La6N4SeS (C2/m)

La6N4SeS was derived from La3N2S (P-3m1) by replacing 50% of the S by Se in an ordered pattern.

We optimised the atoms and lattice with plane-wave r2SCAN, keeping the symmetry. For comparison we relaxed it with the hybrid HSE06 and PBEsol.

Computing times, on virtual CPUs of a shared AMD EPYC server
Method | k-points | One run
r2SCAN | 9×9×9 | 2.2 min on 4 CPUs
PBEsol | 9×9×9 | 3.7 min on 2 CPUs
r2SCAN+SOC | 9×9×9 | 7 min on 8 CPUs
HSE06 | 9×9×9 | 2 min on 16 CPUs
One run is the wall time to compute the 12-atom cell from scratch, at fixed geometry with those k-points, plus any analysis of its bands, orbitals and charges, which differs between methods.

The formation energy's elemental references include the S8 molecule. HSE06 tends to make a metal's bands too wide and its moments too large, so a GGA is often nearer to measurement. The density of states is a broadened average over interpolated bands, and can be 20% or more from the value at the Fermi level itself.

Formation energy (eV/atom): r2SCAN gives −1.818, HSE06 gives −1.690, PBEsol gives −1.652
Volume per atom (Å³): r2SCAN gives 21.13, HSE06 gives 20.89, PBEsol gives 20.42
Bulk modulus (GPa): PBEsol gives 111
Density of states within 0.4 eV of E_F (states/eV per atom): r2SCAN gives 0.25, HSE06 gives 0.19, PBEsol gives 0.25
Shear modulus (GPa): PBEsol gives 56
Debye temperature from elasticity (K): PBEsol gives 350

It has no band gap in r2SCAN, and the states at the Fermi level are mainly La d. It has none in HSE06 either.

At 0 K, r2SCAN finds no imaginary vibration at the zone centre. Its r2SCAN energy of mixing from La3N2S and La3N2Se in the P-3m1 structure is +4 meV/atom.

The crystal is monoclinic (C2/m). Its primitive cell in extended XYZ format, in Å:
12
Lattice="-3.8432 0 0 0 6.6632 -0.0016 1.9216 -3.3292 -9.9003" pbc="T T T"
N -1.922 5.558 -1.594
N 0 2.216 -1.595
N 0 -2.214 -8.306
N -1.922 1.108 -8.308
Se -1.922 3.333 -4.951
S 0 0.001 -4.951
La -1.922 -3.312 -9.894
La -1.922 3.314 -0.007
La -1.922 -1.084 -6.98
La 0 2.199 -7.018
La 0 4.466 -2.885
La -1.922 1.087 -2.921